Relaxed structures: Pb2SnTiO6

One point defect at a time was put into Pb2SnTiO6: Sn-on-Pb antisite (site 1 of 2); Pb vacancy (site 2 of 2); Ti-on-Pb antisite (site 2 of 2). The perfect cell has 30 atoms. Its lattice was held, and the atoms relaxed.

A neutral Sn-on-Pb antisite (site 1 of 2) in Pb2SnTiO6 (R3m), 30-atom cell, relaxed in PBEsol (VASP):
30
Lattice="-2.8343 4.9092 0 2.8343 4.9092 0 0 0 -13.9899" pbc="T T T"
Sn 0 0 -13.837
O 0 1.74 -12.826
O -1.328 4.039 -12.826
O 1.328 4.039 -12.826
Pb 0 6.546 -12.47
Ti 0 3.273 -11.493
O 0 4.918 -10.536
O -1.41 7.36 -10.536
O 1.41 7.36 -10.536
Pb 0 0 -10.057
Sn 0 6.546 -9.189
O -1.502 5.678 -8.156
O 1.502 5.678 -8.156
O 0 8.28 -8.156
Pb 0 3.273 -7.818
Ti 0 0 -6.809
O 0 1.654 -5.88
O -1.402 4.082 -5.88
O 1.402 4.082 -5.88
Pb 0 6.546 -5.435
Sn 0 3.273 -4.53
O 0 5.006 -3.487
O -1.334 7.315 -3.487
O 1.334 7.315 -3.487
Sn 0 0 -2.979
Ti 0 6.546 -2.239
O -1.448 5.71 -1.241
O 1.448 5.71 -1.241
O 0 8.217 -1.241
Pb 0 3.273 -0.764

A neutral Pb vacancy (site 2 of 2) in Pb2SnTiO6 (R3m), 30-atom cell, relaxed in PBEsol (VASP):
29
Lattice="-2.8343 4.9092 0 2.8343 4.9092 0 0 0 -13.9899" pbc="T T T"
Sn 0 0 -13.86
O 0 1.763 -12.879
O -1.308 4.028 -12.879
O 1.308 4.028 -12.879
Pb 0 6.546 -12.446
Ti 0 3.273 -11.384
O 0 4.917 -10.533
O -1.41 7.36 -10.533
O 1.41 7.36 -10.533
Sn 0 6.546 -9.245
O -1.425 5.723 -8.02
O 1.425 5.723 -8.02
O 0 8.191 -8.02
Pb 0 3.273 -7.815
Ti 0 0 -7.036
O 0 1.637 -5.844
O -1.417 4.091 -5.844
O 1.417 4.091 -5.844
Pb 0 6.546 -5.574
Sn 0 3.273 -4.551
O 0 5 -3.48
O -1.339 7.318 -3.48
O 1.339 7.318 -3.48
Pb 0 0 -3.223
Ti 0 6.546 -2.214
O -1.423 5.724 -1.216
O 1.423 5.724 -1.216
O 0 8.188 -1.216
Pb 0 3.273 -0.661

A neutral Ti-on-Pb antisite (site 2 of 2) in Pb2SnTiO6 (R3m), 30-atom cell, relaxed in PBEsol (VASP):
30
Lattice="-2.8343 4.9092 0 2.8343 4.9092 0 0 0 -13.9899" pbc="T T T"
Sn 0 0 -13.848
O 0 1.75 -12.871
O -1.319 4.034 -12.871
O 1.319 4.034 -12.871
Pb 0 6.546 -12.556
Ti 0 3.273 -11.523
O -1.411 2.458 -10.575
O 1.411 2.458 -10.575
O 0 4.902 -10.575
Sn 0 6.546 -9.372
Ti 0 0 -9.272
O -1.48 5.691 -8.235
O 1.48 5.691 -8.235
O 0 8.254 -8.235
Pb 0 3.273 -7.725
Ti 0 0 -6.807
O 0 1.687 -5.904
O -1.374 4.066 -5.904
O 1.374 4.066 -5.904
Pb 0 6.546 -5.381
Sn 0 3.273 -4.514
O 0 5.017 -3.507
O -1.324 7.31 -3.507
O 1.324 7.31 -3.507
Pb 0 0 -3.137
Ti 0 6.546 -2.16
O -1.425 5.723 -1.221
O 1.425 5.723 -1.221
O 0 8.191 -1.221
Pb 0 3.273 -0.764
